Relaxed structures: C26H12Br4GaS14

Biaxial strain was applied to C26H12Br4GaS14 in the (001) plane. Positive strain is tensile. The atoms and the rest of the lattice relaxed, so that the only stress is the imposed one.

C26H12Br4GaS14 (P21/m), +1.6% biaxial strain in the (001) plane, other dimensions held, relaxed in rVV10:
{"group": "P2_1/m", "cell": {"a": 7.128, "b": 35.855, "c": 7.585, "beta": 106.93}, "sites": [["Br", "2e", 0.052, 0.75, 0.3484], ["Br", "2e", 0.1811, 0.75, 0.8805], ["Br", "4f", 0.4915, 0.1956, 0.7005], ["C", "4f", 0.1802, 0.5964, 0.5128], ["C", "4f", 0.1914, 0.6352, 0.507], ["C", "4f", 0.2015, 0.1769, 0.0182], ["C", "4f", 0.2111, 0.5789, 0.6838], ["C", "4f", 0.2315, 0.6565, 0.6691], ["C", "4f", 0.2369, 0.1802, 0.202], ["C", "4f", 0.2421, 0.1097, 0.1485], ["C", "4f", 0.2494, 0.5308, 0.9495], ["C", "4f", 0.2504, 0.6002, 0.8466], ["C", "4f", 0.2525, 0.0706, 0.159], ["C", "4f", 0.2548, 0.0012, 0.0512], ["C", "4f", 0.2609, 0.6392, 0.8399], ["C", "4f", 0.2864, 0.0495, 0.3232], ["Ga", "2e", 0.3108, 0.75, 0.2066], ["H", "4f", 0.1477, 0.5799, 0.3868], ["H", "4f", 0.1712, 0.6492, 0.3754], ["H", "4f", 0.1749, 0.1994, 0.9177], ["H", "4f", 0.2395, 0.6867, 0.6622], ["H", "4f", 0.243, 0.2064, 0.2757], ["H", "4f", 0.2925, 0.6558, 0.9659], ["S", "4f", 0.1976, 0.1316, 0.9356], ["S", "4f", 0.2057, 0.5302, 0.7092], ["S", "4f", 0.2236, 0.0457, 0.9505], ["S", "4f", 0.273, 0.1397, 0.3352], ["S", "4f", 0.2889, 0.5751, 0.053], ["S", "4f", 0.2963, 0.0007, 0.29], ["S", "4f", 0.3196, 0.0662, 0.5361]]}

C26H12Br4GaS14 (P21/m), +1.6% biaxial strain in the (001) plane, other dimensions held, relaxed in HSE06+D3(BJ):
{"group": "P2_1/m", "cell": {"a": 7.069, "b": 35.773, "c": 7.572, "beta": 106.7}, "sites": [["Br", "2e", 0.0492, 0.75, 0.3402], ["Br", "2e", 0.1855, 0.75, 0.8848], ["Br", "4f", 0.4979, 0.1964, 0.7012], ["C", "4f", 0.1817, 0.5955, 0.5172], ["C", "4f", 0.1927, 0.634, 0.5125], ["C", "4f", 0.2025, 0.176, 0.0214], ["C", "4f", 0.2119, 0.5779, 0.6863], ["C", "4f", 0.2323, 0.655, 0.674], ["C", "4f", 0.2377, 0.1789, 0.2039], ["C", "4f", 0.2411, 0.1092, 0.1472], ["C", "4f", 0.2487, 0.53, 0.9474], ["C", "4f", 0.2509, 0.0703, 0.155], ["C", "4f", 0.251, 0.5989, 0.8484], ["C", "4f", 0.2531, 0.0018, 0.0478], ["C", "4f", 0.2616, 0.6377, 0.843], ["C", "4f", 0.2851, 0.0492, 0.3178], ["Ga", "2e", 0.309, 0.75, 0.2054], ["H", "4f", 0.1497, 0.5793, 0.3916], ["H", "4f", 0.1726, 0.6482, 0.3822], ["H", "4f", 0.1769, 0.1987, 0.9231], ["H", "4f", 0.2404, 0.6851, 0.668], ["H", "4f", 0.245, 0.2048, 0.2785], ["H", "4f", 0.293, 0.654, 0.9684], ["S", "4f", 0.197, 0.1313, 0.9382], ["S", "4f", 0.206, 0.5297, 0.7105], ["S", "4f", 0.2213, 0.0458, 0.949], ["S", "4f", 0.272, 0.1384, 0.3326], ["S", "4f", 0.2885, 0.5736, 0.0511], ["S", "4f", 0.2939, 0.0012, 0.2838], ["S", "4f", 0.3182, 0.0656, 0.5285]]}
